Computed properties of MgTaRh2 (P4/mmm)

This crystal was modelled from MgWRh2 (P4/mmm) by replacing W by Ta.

Method
Structure relaxed by PBEsol in our DFT code. Relaxed separately: the machine-learned potential PET-OMat-S.

Computing times, on virtual CPUs of a shared AMD EPYC server
Method | k-points | One run
PBEsol (our DFT code) | 14×14×6 | 27 s on 1 CPU
TM (VASP) | 14×14×6 | not given
HSE06 (our DFT code) | 11×11×5 | 27 s on 4 CPUs
PET-OMat-S | n/a | under 1 s on 1 CPU
PBEsol+DMFT (w2dynamics) | 18×18×8 | not given
One run is the wall time to compute the 4-atom cell from scratch, at fixed geometry with those k-points, plus any analysis of its bands, orbitals and charges, which differs between methods. DMFT's k-points and times are for primitive cells, which can have fewer atoms, and one run covers its bands and all the iterations of its loop.

The plasma energy is the unscreened one, from the bands' slopes on the Fermi surface, which was sampled on a fine grid of its own, and not on the k-mesh. It is not the plasmon's energy, which is shifted by transitions between bands. Among metals that have been measured, Drude fits to optical data mostly come within 10% of such values for simple and noble metals. They are up to about 40% lower for transition metals and their compounds, and lower still for strongly correlated ones. The mean over directions is a root mean square, and can be far from the value in any one direction: here the values in the basal plane and along c differ by a factor of up to 1.6. Spin-orbit coupling can matter with Ta: in tests on metals with 5d elements, it lowered the plasma energy by 5% typically and 17% at most. The product ρλ of resistivity and mean free path follows from the Fermi surface alone, which was sampled on a fine grid of its own, and not on the k-mesh. It assumes one mean free path λ for all electrons, and gives neither ρ nor λ by itself. The smaller it is, the less resistivity a thin film's or wire's surfaces add. As a guide to real films it is rough: among metals that have been measured, fits to resistivity against thickness match it for some, and are larger for most, at times tenfold. The mean over directions is a harmonic one, and can be far from the value in any one direction: here the values in the basal plane and along c differ by a factor of up to 1.6. Spin-orbit coupling can matter with Ta: in tests on W and Pt, it raised ρλ by 10 to 25%.

Structure
The crystal is tetragonal (P4/mmm). Its primitive cell in extended XYZ format, in Å:
4
Lattice="3.0181 0 0 0 3.0181 0 0 0 6.7411" pbc="T T T"
Mg 0 0 0
Rh 1.509 1.509 1.745
Rh 1.509 1.509 4.996
Ta 0 0 3.371

Stability
At 0 K, PBEsol finds an imaginary vibration in a supercell of 200 atoms, which may only come from too few k-points, though PBEsol in the program VASP finds no imaginary vibration at the zone centre.

Properties
Property | PBEsol | PET-OMat-S
Formation energy (eV/atom) | −0.530 | −0.575
Volume per atom (Å³) | 15.35 | 15.94
Drude plasma energy (mean over directions), in eV | 5.21 | n/a
Resistivity times mean free path, ρλ (mean over directions), in 10⁻¹⁶ Ω m² | 8.86 | n/a

It has no band gap in PBEsol, and the states at the Fermi level are mainly Ta d and Rh d. It has none in HSE06 either. r2SCAN in our DFT code has no result, as its relaxation didn't settle in 14 steps. Dynamical mean-field theory (PBEsol+DMFT in w2dynamics; U = 4.5 eV and J = 0.67 eV on Rh d) describes the paramagnet at 600 K. Such results depend on U and J. The paramagnet is a Fermi liquid. It has a mass enhancement of 1.1 and no large unscreened d moment.